Relaxed structures from a DFT study of interstitial Cr in MoSi2 (P6222)

They can include metastable forms and reference structures, such as a clean host or a free molecule. Learned potentials proposed many of the starting structures, and made any amorphous part.

A periodic cell (CrMo24Si48, charge -4, net moment 2 μB), relaxed in DD-RSH-CAM:
73
Lattice="0 -7.9397 -6.5772 0 -7.9397 6.5772 -9.1679 0 -6.5772" pbc="T T T"
Cr -9.164 -8.037 -12.158
Si -7.735 -8.583 -10.698
Mo -7.978 -9.935 -8.691
Si -5.701 -8.58 -8.74
Si -8.059 -7.227 -8.716
Mo -5.712 -5.926 -8.73
Si -8 -4.574 -8.738
Si -9.015 -14.262 -6.808
Mo -2.384 -8.003 -6.675
Si -6.808 -13.202 -6.592
Mo -4.585 -11.927 -6.556
Si -6.842 -10.612 -6.57
Si -4.572 -9.245 -6.595
Mo -6.881 -7.918 -6.574
Si -4.567 -6.655 -6.58
Si -6.897 -5.257 -6.56
Si -6.919 -2.622 -6.581
Mo -4.601 -3.966 -6.537
Si -5.684 -15.182 -4.392
Si -7.971 -11.277 -4.412
Mo -5.672 -9.932 -4.432
Si -8.014 -8.55 -4.43
Si -3.47 -8.646 -4.392
Si -5.707 -7.278 -4.395
Mo -7.983 -5.966 -4.359
Mo -3.446 -5.939 -4.383
Si -5.772 -4.592 -4.387
Si -1.131 -4.645 -4.394
Si -8.05 -3.261 -4.373
Si -3.393 -3.343 -4.383
Mo -5.718 -1.986 -4.38
Mo -7.957 -13.86 -4.322
Si -5.746 -12.562 -4.347
Si -3.448 -11.26 -4.349
Mo -1.247 -9.973 -4.279
Si -1.413 -7.283 -4.178
Mo -8.013 -9.857 -2.406
Mo -1.177 -13.845 -2.252
Si -3.478 -15.238 -2.199
Si -3.453 -12.572 -2.162
Si -1.22 -11.268 -2.177
Si -5.764 -11.229 -2.182
Si -5.694 -8.577 -2.223
Si -1.109 -8.605 -2.156
Si -8.045 -7.304 -2.238
Si -3.469 -7.295 -2.182
Mo -5.671 -5.914 -2.234
Mo -1.18 -5.925 -2.151
Si -7.968 -4.593 -2.222
Si -3.426 -4.618 -2.187
Si -5.715 -3.323 -2.192
Si -1.13 -3.314 -2.187
Mo -3.48 -2.024 -2.237
Mo -3.496 -9.943 -2.149
Si -0.112 -1.759 -0.34
Mo -6.789 -7.878 -0.084
Si -2.292 -13.255 0.002
Mo -0.003 -11.86 -0.017
Si -2.308 -10.615 0.005
Si -4.611 -9.224 -0.009
Si -0.008 -9.214 0.014
Mo -2.287 -7.94 0.004
Si 0.001 -6.65 0.036
Si -4.575 -6.634 -0.019
Si -2.329 -5.285 0.024
Si -2.335 -2.709 0.011
Mo -0.08 -4.103 0.159
Mo -1.166 -9.917 2.158
Si -3.452 -8.606 2.185
Si -1.144 -7.28 2.181
Mo -3.472 -5.977 2.198
Si -1.218 -4.617 2.23
Si -1.085 -8.562 4.345

A periodic cell (CrMo24Si48, charge +1, net moment 3 μB), relaxed in DD-RSH-CAM:
73
Lattice="0 -7.9397 -6.5772 0 -7.9397 6.5772 -9.1679 0 -6.5772" pbc="T T T"
Si -8.002 -8.56 -10.923
Si -5.682 -8.584 -8.755
Si -7.975 -7.251 -8.755
Mo -5.714 -5.949 -8.761
Si -7.981 -4.597 -8.768
Mo -7.874 -9.878 -8.738
Si -9.112 -14.557 -6.591
Si -6.861 -13.211 -6.561
Mo -9.125 -11.993 -6.569
Mo -4.547 -11.895 -6.558
Si -6.826 -10.617 -6.564
Si -4.561 -9.225 -6.557
Si -9.139 -6.561 -6.582
Si -4.542 -6.623 -6.561
Si -6.873 -5.265 -6.559
Si -6.859 -2.668 -6.552
Mo -2.268 -7.951 -6.54
Mo -6.808 -7.863 -6.524
Mo -4.609 -4.013 -6.53
Mo -9.148 -3.938 -6.547
Si -9.154 -1.297 -6.541
Si -8.928 -9.032 -6.325
Si -1.099 -7.162 -4.499
Si -5.701 -15.219 -4.369
Mo -7.979 -13.883 -4.368
Si -5.727 -12.554 -4.372
Si -3.421 -11.276 -4.36
Si -7.991 -11.242 -4.397
Mo -5.719 -9.912 -4.39
Si -3.435 -8.589 -4.35
Si -5.667 -7.265 -4.357
Mo -3.42 -5.948 -4.353
Si -5.754 -4.613 -4.354
Si -1.151 -4.579 -4.388
Mo -5.696 -1.974 -4.399
Mo -1.128 -9.911 -4.307
Si -7.922 -8.545 -4.258
Mo -8.007 -5.931 -4.346
Si -7.991 -3.287 -4.341
Si -3.481 -3.337 -4.28
Si -1.297 -11.621 -2.446
Si -1.151 -8.211 -2.439
Si -3.443 -15.24 -2.192
Mo -1.167 -13.987 -2.201
Si -3.503 -12.612 -2.175
Si -5.744 -11.245 -2.178
Mo -3.515 -9.953 -2.174
Mo -8.009 -9.924 -2.175
Si -5.708 -8.595 -2.171
Si -8.031 -7.273 -2.15
Si -3.507 -7.269 -2.163
Mo -5.715 -5.945 -2.174
Mo -1.105 -5.845 -2.2
Si -7.959 -4.598 -2.165
Si -3.401 -4.607 -2.155
Si -5.721 -3.294 -2.169
Si -1.147 -3.27 -2.181
Mo -3.416 -1.967 -2.176
Cr -1.052 -9.931 -1.209
Si -2.276 -13.251 0.004
Si -4.599 -9.214 0.009
Mo -6.87 -7.935 0.016
Mo -2.291 -7.861 -0.01
Si -4.567 -6.621 0.024
Si -2.309 -5.267 -0.015
Si -2.264 -2.65 0.037
Si -2.494 -10.742 0.206
Si -1.133 -4.731 2.078
Mo -1.131 -9.914 2.179
Si -3.435 -8.59 2.181
Si -1.105 -7.313 2.185
Mo -3.438 -5.955 2.193
Si -1.115 -8.62 4.398

A periodic cell (CrMo24Si48, net moment 4 μB), relaxed in HSE06:
73
Lattice="0 -7.9397 -6.5772 0 -7.9397 6.5772 -9.1679 0 -6.5772" pbc="T T T"
Si -8.091 -8.596 -10.968
Mo -8.043 -9.932 -8.799
Si -8.059 -7.289 -8.786
Mo -5.75 -5.966 -8.778
Si -8.031 -4.608 -8.785
Si -5.726 -8.698 -8.651
Si -7.134 -13.032 -6.818
Mo -4.576 -11.824 -6.577
Si -6.882 -10.555 -6.561
Si -4.578 -9.263 -6.556
Mo -6.89 -7.943 -6.572
Mo -2.317 -7.945 -6.572
Si -4.593 -6.649 -6.594
Si -6.903 -5.282 -6.593
Mo -4.602 -3.987 -6.573
Si -6.916 -2.667 -6.555
Cr -5.745 -13.902 -5.467
Mo -8.141 -13.885 -4.38
Si -3.405 -11.274 -4.394
Si -8.088 -11.238 -4.394
Mo -5.773 -9.852 -4.358
Mo -1.165 -9.934 -4.392
Si -8.063 -8.591 -4.372
Si -3.474 -8.608 -4.413
Si -5.739 -7.27 -4.382
Si -1.155 -7.282 -4.389
Mo -8.04 -5.973 -4.396
Mo -3.459 -5.956 -4.397
Si -5.759 -4.659 -4.379
Si -1.186 -4.634 -4.381
Si -8.024 -3.322 -4.414
Si -3.434 -3.339 -4.374
Mo -5.725 -2.075 -4.358
Si -5.694 -15.549 -4.135
Si -5.804 -12.259 -4.132
Si -3.391 -7.337 -2.309
Si -8.11 -4.596 -2.307
Si -3.47 -15.263 -2.209
Mo -1.153 -13.905 -2.17
Si -3.442 -12.584 -2.209
Si -1.223 -11.262 -2.205
Mo -8.07 -9.94 -2.199
Mo -3.459 -9.942 -2.224
Si -5.717 -8.582 -2.171
Si -1.11 -8.61 -2.204
Si -8.07 -7.299 -2.174
Mo -5.751 -5.967 -2.184
Mo -1.178 -5.968 -2.171
Si -3.432 -4.634 -2.173
Si -5.786 -3.35 -2.171
Si -1.185 -3.326 -2.194
Mo -3.43 -1.993 -2.199
Si -5.775 -11.174 -2.072
Si -4.364 -6.845 -0.242
Si -0.026 -14.616 0.005
Si -2.324 -13.21 -0.011
Mo -0.062 -11.857 -0.024
Si -2.319 -10.609 -0.007
Si -4.611 -9.317 0.016
Si -0.007 -9.26 -0.006
Mo -6.917 -8.045 0.002
Mo -2.261 -8.012 -0.023
Si -0.002 -6.66 -0.009
Si -2.301 -5.254 0.004
Mo -0.008 -3.984 0.005
Si -2.304 -2.67 -0.011
Si -0.022 -1.32 -0.011
Mo -1.165 -9.933 2.18
Si -3.409 -8.631 2.186
Si -1.143 -7.295 2.196
Mo -3.359 -5.985 2.197
Si -1.174 -4.649 2.189
Si -1.148 -8.605 4.385

A periodic cell (CrMo24Si48, charge -1, net moment 3 μB), relaxed in HSE06:
73
Lattice="0 -7.9397 -6.5772 0 -7.9397 6.5772 -9.1679 0 -6.5772" pbc="T T T"
Si -8.07 -8.585 -10.967
Mo -8.028 -9.924 -8.793
Si -8.044 -7.28 -8.779
Si -8.014 -4.6 -8.787
Si -5.706 -8.673 -8.666
Mo -5.732 -5.955 -8.743
Si -7.134 -13.057 -6.819
Mo -4.565 -11.791 -6.602
Si -6.864 -10.561 -6.557
Si -9.156 -9.255 -6.578
Si -4.565 -9.25 -6.569
Mo -6.871 -7.94 -6.57
Mo -2.295 -7.936 -6.571
Si -9.157 -6.652 -6.581
Si -4.571 -6.642 -6.588
Si -6.887 -5.268 -6.587
Mo -9.161 -3.973 -6.568
Mo -4.585 -3.97 -6.569
Si -6.896 -2.658 -6.569
Cr -5.707 -13.881 -5.506
Mo -8.118 -13.873 -4.352
Si -3.391 -11.265 -4.39
Si -8.052 -11.242 -4.397
Mo -1.147 -9.923 -4.391
Mo -5.742 -9.847 -4.359
Si -8.044 -8.587 -4.373
Si -3.454 -8.602 -4.416
Si -5.718 -7.264 -4.381
Si -1.132 -7.272 -4.385
Mo -8.026 -5.963 -4.396
Mo -3.436 -5.946 -4.398
Si -5.744 -4.643 -4.378
Si -1.167 -4.62 -4.368
Si -8.006 -3.309 -4.415
Si -3.416 -3.323 -4.373
Mo -5.724 -2.057 -4.362
Si -5.732 -15.504 -4.15
Si -5.751 -12.273 -4.139
Si -3.369 -7.328 -2.312
Si -8.091 -4.585 -2.305
Si -3.452 -15.249 -2.213
Mo -1.13 -13.89 -2.169
Si -3.422 -12.573 -2.203
Si -1.201 -11.251 -2.2
Mo -8.062 -9.94 -2.206
Mo -3.434 -9.929 -2.217
Si -5.689 -8.575 -2.17
Si -1.094 -8.602 -2.199
Si -8.053 -7.294 -2.176
Mo -5.73 -5.956 -2.204
Mo -1.168 -5.961 -2.167
Si -3.414 -4.62 -2.172
Si -5.775 -3.334 -2.167
Si -1.164 -3.315 -2.193
Mo -3.404 -1.973 -2.208
Si -5.758 -11.174 -2.084
Si -4.329 -6.826 -0.248
Si -0.002 -14.613 0.007
Si -2.301 -13.198 -0.005
Mo -0.052 -11.859 -0.012
Si -2.3 -10.597 0.001
Si -4.592 -9.296 0.021
Mo -6.891 -8.05 -0.032
Mo -2.232 -7.996 -0.011
Si -2.291 -5.238 0.007
Si -2.289 -2.658 -0.013
Si -0.002 -1.311 -0.014
Mo -1.147 -9.924 2.18
Si -3.414 -8.606 2.183
Si -1.127 -7.29 2.205
Mo -3.342 -5.979 2.218
Si -1.161 -4.639 2.194
Si -1.133 -8.597 4.384

A periodic cell (CrMo24Si48, charge -4, net moment 2 μB), relaxed in HSE06:
73
Lattice="0 -7.9397 -6.5772 0 -7.9397 6.5772 -9.1679 0 -6.5772" pbc="T T T"
Cr -9.162 -8.04 -12.163
Si -7.747 -8.576 -10.706
Mo -7.981 -9.938 -8.691
Si -5.699 -8.581 -8.742
Si -8.056 -7.226 -8.718
Mo -5.712 -5.925 -8.723
Si -8.001 -4.569 -8.736
Si -9.015 -14.277 -6.8
Mo -2.384 -8.005 -6.684
Si -6.812 -13.201 -6.592
Si -6.843 -10.614 -6.571
Si -4.572 -9.243 -6.593
Mo -6.877 -7.914 -6.576
Si -4.565 -6.656 -6.577
Si -6.901 -5.251 -6.557
Si -6.923 -2.625 -6.583
Mo -4.598 -3.971 -6.54
Si -5.688 -15.182 -4.39
Si -7.968 -11.279 -4.415
Si -3.45 -11.26 -4.352
Mo -5.676 -9.928 -4.429
Si -3.468 -8.644 -4.389
Si -8.019 -8.547 -4.433
Si -5.704 -7.276 -4.392
Mo -7.983 -5.97 -4.354
Mo -3.439 -5.943 -4.38
Si -5.774 -4.591 -4.385
Si -1.134 -4.643 -4.393
Si -8.048 -3.262 -4.373
Si -3.393 -3.342 -4.38
Mo -5.726 -1.982 -4.379
Mo -7.949 -13.857 -4.318
Si -5.747 -12.561 -4.347
Mo -1.26 -9.973 -4.276
Si -1.398 -7.289 -4.189
Mo -8.006 -9.85 -2.419
Si -3.482 -15.243 -2.201
Mo -1.175 -13.851 -2.247
Si -3.452 -12.571 -2.163
Si -1.221 -11.267 -2.179
Si -5.767 -11.229 -2.181
Si -5.689 -8.573 -2.223
Si -1.111 -8.603 -2.16
Si -8.048 -7.303 -2.236
Si -3.471 -7.296 -2.182
Mo -5.671 -5.913 -2.224
Mo -1.174 -5.924 -2.154
Si -7.966 -4.595 -2.223
Si -3.42 -4.617 -2.19
Si -5.717 -3.322 -2.196
Si -1.121 -3.31 -2.184
Mo -3.478 -2.024 -2.228
Mo -3.495 -9.946 -2.142
Si -0.104 -1.749 -0.341
Mo -6.783 -7.873 -0.092
Si -2.292 -13.257 0.006
Mo 0 -11.867 -0.022
Si -2.308 -10.622 0.007
Si -4.614 -9.224 -0.006
Si -0.006 -9.213 0.012
Mo -2.288 -7.946 -0.001
Si -4.573 -6.638 -0.016
Si -0.002 -6.649 0.036
Si -2.329 -5.284 0.024
Mo -4.586 -3.99 0.012
Si -2.329 -2.712 0.011
Mo -0.09 -4.102 0.171
Mo -1.168 -9.913 2.154
Si -3.457 -8.606 2.187
Si -1.145 -7.281 2.181
Mo -3.475 -5.976 2.2
Si -1.225 -4.615 2.231
Si -1.085 -8.565 4.341

A periodic cell (CrMo24Si48, charge -1, net moment 3 μB), relaxed in HSE06:
73
Lattice="0 -7.9397 -6.5772 0 -7.9397 6.5772 -9.1679 0 -6.5772" pbc="T T T"
Si -8.026 -8.581 -10.95
Mo -8.029 -9.925 -8.785
Si -5.774 -8.639 -8.782
Si -8.039 -7.295 -8.8
Si -8.016 -4.612 -8.784
Mo -5.813 -5.936 -8.747
Si -3.804 -7.256 -8.495
Si -9.088 -6.576 -6.704
Si -9.143 -14.57 -6.601
Si -6.883 -13.199 -6.581
Mo -9.148 -11.895 -6.567
Mo -4.602 -11.898 -6.584
Si -6.87 -10.61 -6.578
Si -9.154 -9.244 -6.576
Si -4.617 -9.248 -6.586
Mo -6.879 -7.959 -6.572
Mo -2.294 -7.937 -6.55
Si -6.88 -5.234 -6.581
Si -6.862 -2.688 -6.577
Si -4.651 -6.579 -6.452
Si -9.114 -1.324 -6.487
Si -5.727 -15.206 -4.385
Mo -8.032 -13.892 -4.393
Si -5.75 -12.559 -4.396
Si -8.011 -11.258 -4.4
Si -3.438 -11.262 -4.386
Mo -5.722 -9.923 -4.377
Mo -1.141 -9.92 -4.386
Si -7.975 -8.632 -4.37
Si -3.451 -8.592 -4.39
Si -5.724 -7.296 -4.357
Si -1.129 -7.288 -4.392
Mo -7.946 -5.938 -4.417
Mo -3.438 -5.948 -4.373
Si -5.724 -4.609 -4.37
Si -1.152 -4.611 -4.405
Si -8.016 -3.329 -4.376
Si -3.396 -3.345 -4.379
Mo -5.766 -2.006 -4.404
Mo -1.05 -13.799 -2.169
Si -3.396 -12.562 -2.2
Si -5.744 -11.271 -2.204
Si -1.152 -11.262 -2.189
Mo -7.976 -9.949 -2.174
Mo -3.441 -9.923 -2.198
Si -5.718 -8.586 -2.202
Si -1.132 -8.593 -2.19
Si -8.031 -7.27 -2.192
Si -3.462 -7.288 -2.187
Mo -5.727 -5.955 -2.192
Mo -1.15 -5.948 -2.212
Si -7.996 -4.623 -2.184
Si -3.43 -4.612 -2.17
Si -1.193 -3.354 -2.2
Si -5.748 -3.318 -2.176
Mo -3.487 -2.028 -2.153
Si -4.639 -9.268 -0.086
Si -2.287 -13.219 -0.021
Mo -4.579 -11.913 -0.003
Si -2.275 -10.618 -0.005
Mo -6.871 -7.931 0.007
Mo -2.287 -7.939 -0.025
Si -4.59 -6.634 0.015
Si -2.307 -5.28 0.014
Mo 0.001 -3.973 0.01
Si -2.291 -2.677 -0.001
Si -0.798 -7.247 1.912
Si -3.616 -8.768 1.987
Mo -1.098 -9.971 2.153
Mo -3.531 -5.862 2.161
Si -1.188 -4.62 2.202
Cr -2.282 -7.764 3.307
Si -0.955 -8.795 4.598

A periodic cell (CrMo24Si48, charge -1, net moment 3 μB), relaxed in DD-RSH-CAM:
73
Lattice="0 -7.9397 -6.5772 0 -7.9397 6.5772 -9.1679 0 -6.5772" pbc="T T T"
Si -8.078 -8.593 -10.965
Mo -8.028 -9.926 -8.789
Si -8.05 -7.287 -8.77
Si -8.014 -4.59 -8.774
Si -5.697 -8.664 -8.674
Mo -5.732 -5.949 -8.749
Si -7.126 -13.145 -6.784
Mo -4.556 -11.781 -6.606
Si -6.863 -10.581 -6.566
Si -9.151 -9.256 -6.582
Si -4.565 -9.252 -6.57
Mo -6.869 -7.937 -6.573
Mo -2.292 -7.938 -6.573
Si -9.156 -6.647 -6.58
Si -4.568 -6.644 -6.59
Si -6.885 -5.269 -6.59
Mo -9.159 -3.967 -6.57
Mo -4.58 -3.972 -6.56
Si -6.904 -2.649 -6.56
Cr -5.583 -13.815 -5.461
Si -3.413 -11.283 -4.392
Si -8.088 -11.211 -4.401
Mo -1.143 -9.922 -4.393
Mo -5.75 -9.834 -4.364
Si -8.038 -8.579 -4.376
Si -3.453 -8.606 -4.42
Si -5.717 -7.258 -4.386
Si -1.131 -7.274 -4.384
Mo -8.024 -5.959 -4.4
Mo -3.43 -5.946 -4.405
Si -5.745 -4.64 -4.382
Si -1.165 -4.626 -4.368
Si -8.012 -3.315 -4.404
Si -3.41 -3.322 -4.373
Mo -5.733 -2.049 -4.367
Mo -8.09 -13.873 -4.338
Si -5.807 -15.491 -4.162
Si -5.889 -12.231 -4.099
Si -3.354 -7.325 -2.323
Si -8.067 -4.594 -2.28
Si -3.449 -15.247 -2.215
Mo -1.123 -13.894 -2.167
Si -3.424 -12.578 -2.21
Si -1.191 -11.26 -2.204
Mo -8.059 -9.926 -2.196
Mo -3.436 -9.938 -2.226
Si -5.689 -8.569 -2.184
Si -1.092 -8.611 -2.2
Si -8.06 -7.291 -2.185
Mo -5.729 -5.954 -2.211
Mo -1.163 -5.959 -2.171
Si -3.418 -4.621 -2.174
Si -5.771 -3.333 -2.171
Si -1.167 -3.312 -2.188
Mo -3.401 -1.969 -2.219
Si -5.74 -11.151 -2.061
Si -4.37 -6.909 -0.279
Si -0.006 -14.608 0.005
Si -2.3 -13.201 -0.013
Mo -0.04 -11.876 -0.006
Si -2.289 -10.602 -0.006
Si -4.583 -9.322 0.024
Mo -6.879 -8.012 -0.039
Mo -2.231 -8.006 -0.017
Si -2.307 -5.251 0.004
Si -2.291 -2.656 -0.007
Si -0.005 -1.305 -0.016
Mo -1.145 -9.924 2.176
Si -3.426 -8.595 2.186
Si -1.125 -7.286 2.198
Mo -3.311 -5.987 2.218
Si -1.155 -4.64 2.186
Si -1.133 -8.594 4.38

A periodic cell (CrMo24Si48, charge -1, atomic moments summing to 0.8 μB), relaxed in r2SCAN:
73
Lattice="0 -7.9397 -6.5772 0 -7.9397 6.5772 -9.1679 0 -6.5772" pbc="T T T"
Si -8.027 -8.574 -10.938
Mo -8.034 -9.921 -8.779
Si -5.744 -8.625 -8.77
Si -8.041 -7.292 -8.796
Mo -5.814 -5.925 -8.758
Si -8.02 -4.61 -8.785
Si -3.742 -7.111 -8.544
Si -9.105 -6.61 -6.672
Si -9.135 -14.576 -6.604
Si -6.883 -13.201 -6.582
Mo -9.147 -11.897 -6.578
Mo -4.601 -11.921 -6.577
Si -6.868 -10.621 -6.582
Si -9.166 -9.248 -6.557
Si -4.616 -9.243 -6.602
Mo -6.884 -7.95 -6.567
Mo -2.289 -7.938 -6.615
Si -6.891 -5.246 -6.58
Mo -4.577 -3.978 -6.565
Si -6.856 -2.695 -6.578
Si -4.653 -6.596 -6.47
Si -9.095 -1.342 -6.468
Si -5.718 -15.218 -4.382
Mo -8.039 -13.894 -4.392
Si -5.753 -12.56 -4.405
Si -8.001 -11.258 -4.407
Si -3.444 -11.267 -4.403
Mo -5.717 -9.922 -4.392
Mo -1.157 -9.909 -4.392
Si -8.032 -8.602 -4.38
Si -3.451 -8.593 -4.4
Si -5.725 -7.305 -4.361
Si -1.135 -7.284 -4.402
Mo -3.431 -5.969 -4.39
Mo -7.964 -5.932 -4.404
Si -5.736 -4.61 -4.367
Si -1.142 -4.613 -4.405
Si -3.396 -3.361 -4.374
Si -8.014 -3.329 -4.37
Mo -5.783 -2.006 -4.404
Mo -1.08 -13.815 -2.165
Si -3.388 -12.521 -2.2
Si -5.735 -11.27 -2.209
Si -1.151 -11.259 -2.174
Mo -7.942 -9.957 -2.179
Mo -3.436 -9.925 -2.202
Si -5.715 -8.589 -2.217
Si -1.126 -8.592 -2.184
Si -8.015 -7.26 -2.194
Si -3.463 -7.29 -2.182
Mo -5.723 -5.96 -2.2
Mo -1.152 -5.956 -2.202
Si -8.009 -4.622 -2.176
Si -3.438 -4.622 -2.171
Si -1.201 -3.368 -2.201
Si -5.743 -3.319 -2.175
Mo -3.504 -2.058 -2.157
Si -4.642 -9.268 -0.092
Si -2.286 -13.203 -0.018
Si -2.273 -10.614 0.008
Mo -6.865 -7.932 0.011
Mo -2.289 -7.94 -0.002
Si -4.585 -6.631 0.022
Si -2.309 -5.272 0.012
Mo -0.001 -3.963 0.014
Si -2.294 -2.681 -0.013
Si -3.632 -8.812 1.983
Si -0.934 -7.076 1.976
Mo -1.099 -9.989 2.172
Mo -3.494 -5.89 2.172
Si -1.19 -4.58 2.205
Cr -2.283 -7.93 3.365
Si -0.858 -8.798 4.615
